Relaxed structures: NbWMo2

In NbWMo2, every W atom was replaced by Ti, V or Ru. Each began in the structure of NbWMo2, and the atoms and the lattice relaxed within its symmetry.

NbWMo2 (Imm2), relaxed in r2SCAN (our DFT code):
{"group": "Imm2", "cell": {"a": 3.184, "b": 4.504, "c": 9.043}, "sites": [["Mo", "2a", 0, 0, 0.5003], ["Mo", "2b", 0, 0.5, 0.247], ["Nb", "2a", 0, 0, 0.999], ["W", "2b", 0, 0.5, 0.7536]]}

NbWMo2 (Imm2), relaxed in BEEF-vdW (VASP):
{"group": "Imm2", "cell": {"a": 3.2, "b": 4.528, "c": 9.088}, "sites": [["Mo", "2a", 0, 0, 0.5004], ["Mo", "2b", 0, 0.5, 0.2473], ["Nb", "2a", 0, 0, 0.999], ["W", "2b", 0, 0.5, 0.7533]]}

NbWMo2 (Imm2), relaxed in r2SCAN+SOC (our DFT code):
{"group": "Imm2", "cell": {"a": 3.184, "b": 4.503, "c": 9.046}, "sites": [["Mo", "2a", 0, 0, 0.5005], ["Mo", "2b", 0, 0.5, 0.247], ["Nb", "2a", 0, 0, 0.9989], ["W", "2b", 0, 0.5, 0.7536]]}

NbWMo2 (Imm2), relaxed in HSE06 (our DFT code):
{"group": "Imm2", "cell": {"a": 3.172, "b": 4.478, "c": 9.024}, "sites": [["Mo", "2a", 0, 0, 0.5007], ["Mo", "2b", 0, 0.5, 0.2466], ["Nb", "2a", 0, 0, 0.9986], ["W", "2b", 0, 0.5, 0.7541]]}

NbWMo2 (Imm2), relaxed in HSE12s (our DFT code):
{"group": "Imm2", "cell": {"a": 3.168, "b": 4.471, "c": 9.016}, "sites": [["Mo", "2a", 0, 0, 0.5008], ["Mo", "2b", 0, 0.5, 0.2464], ["Nb", "2a", 0, 0, 0.9985], ["W", "2b", 0, 0.5, 0.7543]]}

NbWMo2 (Imm2), relaxed in optB88-vdW (CP2K):
{"group": "Imm2", "cell": {"a": 3.202, "b": 4.532, "c": 9.095}, "sites": [["Mo", "2a", 0, 0, 0.5003], ["Mo", "2b", 0, 0.5, 0.2473], ["Nb", "2a", 0, 0, 0.9991], ["W", "2b", 0, 0.5, 0.7533]]}

NbTiMo2 (Imm2), relaxed in BEEF-vdW (VASP):
{"group": "Imm2", "cell": {"a": 3.198, "b": 4.479, "c": 9.221}, "sites": [["Mo", "2a", 0, 0, 0.5082], ["Mo", "2b", 0, 0.5, 0.2437], ["Nb", "2a", 0, 0, 0.9924], ["Ti", "2b", 0, 0.5, 0.7557]]}

NbTiMo2 (Imm2), relaxed in r2SCAN+SOC (our DFT code):
{"group": "Imm2", "cell": {"a": 3.184, "b": 4.448, "c": 9.202}, "sites": [["Mo", "2a", 0, 0, 0.5094], ["Mo", "2b", 0, 0.5, 0.2432], ["Nb", "2a", 0, 0, 0.9915], ["Ti", "2b", 0, 0.5, 0.756]]}

NbTiMo2 (Imm2), relaxed in HSE06 (our DFT code):
{"group": "Imm2", "cell": {"a": 3.18, "b": 4.392, "c": 9.233}, "sites": [["Mo", "2a", 0, 0, 0.5109], ["Mo", "2b", 0, 0.5, 0.2422], ["Nb", "2a", 0, 0, 0.9902], ["Ti", "2b", 0, 0.5, 0.7567]]}

NbTiMo2 (Imm2), relaxed in HSE12s (our DFT code):
{"group": "Imm2", "cell": {"a": 3.178, "b": 4.387, "c": 9.229}, "sites": [["Mo", "2a", 0, 0, 0.5112], ["Mo", "2b", 0, 0.5, 0.2419], ["Nb", "2a", 0, 0, 0.9899], ["Ti", "2b", 0, 0.5, 0.7569]]}

NbVMo2 (Imm2), relaxed in PBEsol (our DFT code):
{"group": "Imm2", "cell": {"a": 3.125, "b": 4.395, "c": 8.866}, "sites": [["Mo", "2a", 0, 0, 0.5005], ["Mo", "2b", 0, 0.5, 0.2459], ["Nb", "2a", 0, 0, 0.9989], ["V", "2b", 0, 0.5, 0.7547]]}

NbVMo2 (Imm2), relaxed in BEEF-vdW (VASP):
{"group": "Imm2", "cell": {"a": 3.165, "b": 4.448, "c": 8.982}, "sites": [["Mo", "2a", 0, 0, 0.5004], ["Mo", "2b", 0, 0.5, 0.2457], ["Nb", "2a", 0, 0, 0.9991], ["V", "2b", 0, 0.5, 0.7549]]}

NbVMo2 (Imm2), relaxed in r2SCAN+SOC (our DFT code):
{"group": "Imm2", "cell": {"a": 3.148, "b": 4.412, "c": 8.966}, "sites": [["Mo", "2a", 0, 0, 0.501], ["Mo", "2b", 0, 0.5, 0.2452], ["Nb", "2a", 0, 0, 0.9985], ["V", "2b", 0, 0.5, 0.7553]]}

NbVMo2 (Imm2), relaxed in HSE06 (our DFT code):
{"group": "Imm2", "cell": {"a": 3.133, "b": 4.35, "c": 9.015}, "sites": [["Mo", "2a", 0, 0, 0.5011], ["Mo", "2b", 0, 0.5, 0.2441], ["Nb", "2a", 0, 0, 0.9984], ["V", "2b", 0, 0.5, 0.7563]]}

NbVMo2 (Imm2), relaxed in HSE12s (our DFT code):
{"group": "Imm2", "cell": {"a": 3.129, "b": 4.322, "c": 9.053}, "sites": [["Mo", "2a", 0, 0, 0.5012], ["Mo", "2b", 0, 0.5, 0.2437], ["Nb", "2a", 0, 0, 0.9985], ["V", "2b", 0, 0.5, 0.7566]]}

NbRuMo2 (Imm2), relaxed in PBEsol (our DFT code):
{"group": "Imm2", "cell": {"a": 3.127, "b": 4.484, "c": 8.773}, "sites": [["Mo", "2a", 0, 0, 0.5068], ["Mo", "2b", 0, 0.5, 0.2469], ["Nb", "2a", 0, 0, 0.9962], ["Ru", "2b", 0, 0.5, 0.7502]]}

NbRuMo2 (Imm2), relaxed in BEEF-vdW (VASP):
{"group": "Imm2", "cell": {"a": 3.165, "b": 4.545, "c": 8.888}, "sites": [["Mo", "2a", 0, 0, 0.5068], ["Mo", "2b", 0, 0.5, 0.2466], ["Nb", "2a", 0, 0, 0.9963], ["Ru", "2b", 0, 0.5, 0.7502]]}

NbRuMo2 (Imm2), relaxed in r2SCAN+SOC (our DFT code):
{"group": "Imm2", "cell": {"a": 3.144, "b": 4.516, "c": 8.84}, "sites": [["Mo", "2a", 0, 0, 0.5069], ["Mo", "2b", 0, 0.5, 0.2464], ["Nb", "2a", 0, 0, 0.9964], ["Ru", "2b", 0, 0.5, 0.7503]]}

NbRuMo2 (Imm2), relaxed in HSE06 (our DFT code):
{"group": "Imm2", "cell": {"a": 3.122, "b": 4.494, "c": 8.811}, "sites": [["Mo", "2a", 0, 0, 0.5077], ["Mo", "2b", 0, 0.5, 0.2458], ["Nb", "2a", 0, 0, 0.9963], ["Ru", "2b", 0, 0.5, 0.7502]]}

NbRuMo2 (Imm2), relaxed in HSE12s (our DFT code):
{"group": "Imm2", "cell": {"a": 3.117, "b": 4.482, "c": 8.8}, "sites": [["Mo", "2a", 0, 0, 0.5075], ["Mo", "2b", 0, 0.5, 0.2455], ["Nb", "2a", 0, 0, 0.9965], ["Ru", "2b", 0, 0.5, 0.7505]]}

NbRuMo2 (Imm2), relaxed in optB88-vdW (CP2K):
{"group": "Imm2", "cell": {"a": 3.17, "b": 4.552, "c": 8.896}, "sites": [["Mo", "2a", 0, 0, 0.5074], ["Mo", "2b", 0, 0.5, 0.2461], ["Nb", "2a", 0, 0, 0.9958], ["Ru", "2b", 0, 0.5, 0.7506]]}

NbTiMo2 (Imm2), held on the lattice of NbWMo2, relaxed in r2SCAN (our DFT code):
{"group": "Imm2", "cell": {"a": 3.184, "b": 4.504, "c": 9.042}, "sites": [["Mo", "2a", 0, 0, 0.509], ["Mo", "2b", 0, 0.5, 0.2431], ["Nb", "2a", 0, 0, 0.9917], ["Ti", "2b", 0, 0.5, 0.7562]]}

NbTiMo2 (Imm2), held on the lattice of NbWMo2, relaxed in PBEsol (our DFT code):
{"group": "Imm2", "cell": {"a": 3.163, "b": 4.476, "c": 8.98}, "sites": [["Mo", "2a", 0, 0, 0.5079], ["Mo", "2b", 0, 0.5, 0.2439], ["Nb", "2a", 0, 0, 0.9925], ["Ti", "2b", 0, 0.5, 0.7556]]}

NbTiMo2 (Imm2), held on the lattice of NbWMo2, relaxed in BEEF-vdW (VASP):
{"group": "Imm2", "cell": {"a": 3.2, "b": 4.528, "c": 9.088}, "sites": [["Mo", "2a", 0, 0, 0.5078], ["Mo", "2b", 0, 0.5, 0.2437], ["Nb", "2a", 0, 0, 0.9926], ["Ti", "2b", 0, 0.5, 0.7559]]}

NbTiMo2 (Imm2), held on the lattice of NbWMo2, relaxed in r2SCAN+SOC (our DFT code):
{"group": "Imm2", "cell": {"a": 3.184, "b": 4.503, "c": 9.046}, "sites": [["Mo", "2a", 0, 0, 0.5089], ["Mo", "2b", 0, 0.5, 0.2431], ["Nb", "2a", 0, 0, 0.9917], ["Ti", "2b", 0, 0.5, 0.7563]]}

NbTiMo2 (Imm2), held on the lattice of NbWMo2, relaxed in HSE06 (our DFT code):
{"group": "Imm2", "cell": {"a": 3.172, "b": 4.478, "c": 9.024}, "sites": [["Mo", "2a", 0, 0, 0.5103], ["Mo", "2b", 0, 0.5, 0.2422], ["Nb", "2a", 0, 0, 0.9903], ["Ti", "2b", 0, 0.5, 0.7572]]}

NbTiMo2 (Imm2), held on the lattice of NbWMo2, relaxed in HSE12s (our DFT code):
{"group": "Imm2", "cell": {"a": 3.168, "b": 4.471, "c": 9.016}, "sites": [["Mo", "2a", 0, 0, 0.5106], ["Mo", "2b", 0, 0.5, 0.2419], ["Nb", "2a", 0, 0, 0.9901], ["Ti", "2b", 0, 0.5, 0.7574]]}
